Relaxed structures: CdSO4

In CdSO4, every O atom was replaced by Se or Te. Each began in the structure of CdSO4, and the atoms and the lattice relaxed within its symmetry.

CdSO4 (Pmn21), relaxed in PBEsol (VASP):
{"group": "Pmn2_1", "cell": {"a": 6.543, "b": 4.726, "c": 4.759}, "sites": [["Cd", "2a", 0, 0.1353, 0.2569], ["O", "2a", 0, 0.3598, 0.6704], ["O", "2a", 0, 0.7007, 0.04], ["O", "4b", 0.1808, 0.8082, 0.5989], ["S", "2a", 0, 0.6665, 0.7304]]}
